Crystal record: HfTaCu (I4mm)

This crystal was modelled from HfTiCu (I4mm) by replacing Ti by Ta.

Method
Our DFT code relaxed the cell in r2SCAN, with our DFT code's soft PAW datasets, plane waves to 500 eV, Gaussian smearing of 0.1 eV. A copy was also relaxed with PBEsol (our DFT code).

Computing times, on virtual CPUs of a shared AMD EPYC server
Method | k-points | One run
r2SCAN (our DFT code) | 11×11×11 | 42 s on 1 CPU
PBEsol (our DFT code) | 11×11×11 | 24 s on 1 CPU
TM (VASP) | 11×11×11 | not given
MS2 (GPAW) | 11×11×11 | not given
HSE06 (our DFT code) | 9×9×9 | 46 s on 4 CPUs
RPA@r2SCAN (VASP) | n/a | not given
One run is the wall time to compute the 3-atom cell from scratch, at fixed geometry with those k-points, plus any analysis of its bands, orbitals and charges, which differs between methods. The RPA's time for a cell covers about twenty starts of its program, on the primitive cell and several k-meshes, which count as one run.

The plasma energy is the unscreened one, from the bands' slopes on the Fermi surface, which was sampled on a fine grid of its own, and not on the k-mesh. It is not the plasmon's energy, which is shifted by transitions between bands. Among metals that have been measured, Drude fits to optical data mostly come within 10% of such values for simple and noble metals. They are up to about 40% lower for transition metals and their compounds, and lower still for strongly correlated ones. The mean over directions is a root mean square. Spin-orbit coupling can matter with Hf and Ta: in tests on metals with 5d elements, it lowered the plasma energy by 5% typically and 17% at most. The product ρλ of resistivity and mean free path follows from the Fermi surface alone, which was sampled on a fine grid of its own, and not on the k-mesh. It assumes one mean free path λ for all electrons, and gives neither ρ nor λ by itself. The smaller it is, the less resistivity a thin film's or wire's surfaces add. As a guide to real films it is rough: among metals that have been measured, fits to resistivity against thickness match it for some, and are larger for most, at times tenfold. The mean over directions is a harmonic one. Spin-orbit coupling can matter with Hf and Ta: in tests on W and Pt, it raised ρλ by 10 to 25%.

Structure
The crystal is tetragonal (I4mm). Its primitive cell in POSCAR format:
HfTaCu
1.0
0 -3.1222 0
-3.1222 0 0
1.5611 -1.5611 -5.3341
Ta Cu Hf
1 1 1
Direct
0.3158 0.6842 0.3685
0.6712 0.3288 0.6576
0.0053 0.9947 0.9893

Properties
Formation energy (eV/atom): r2SCAN gives 0.044, PBEsol gives 0.052
Volume per atom (Å³): r2SCAN gives 17.33, PBEsol gives 16.97
Drude plasma energy (mean over directions), in eV: r2SCAN gives 4.67, PBEsol gives 4.78
Resistivity times mean free path, ρλ (mean over directions), in 10⁻¹⁶ Ω m²: r2SCAN gives 9.2, PBEsol gives 8.1

It has no band gap in r2SCAN, and the states at the Fermi level are mainly Ta d and Hf d. It has none in HSE06 either. Local-orbital WC in the program SIESTA has no result, as it relaxes the crystal to another structure.

Stability
At 0 K, PBEsol finds an imaginary vibration in a supercell of 192 atoms, which may only come from too few k-points, though PBEsol in the program Quantum ESPRESSO finds no imaginary vibration at the zone centre. In r2SCAN it is unstable against its elements. The RPA's numerical error is about 5 meV per atom in a crystal with a clear gap and 15 in one without, or at times three times that, so it doesn't resolve smaller differences. In RPA@r2SCAN (VASP), at the r2SCAN geometry, this crystal's formation energy from the elements is 0.059 eV/atom.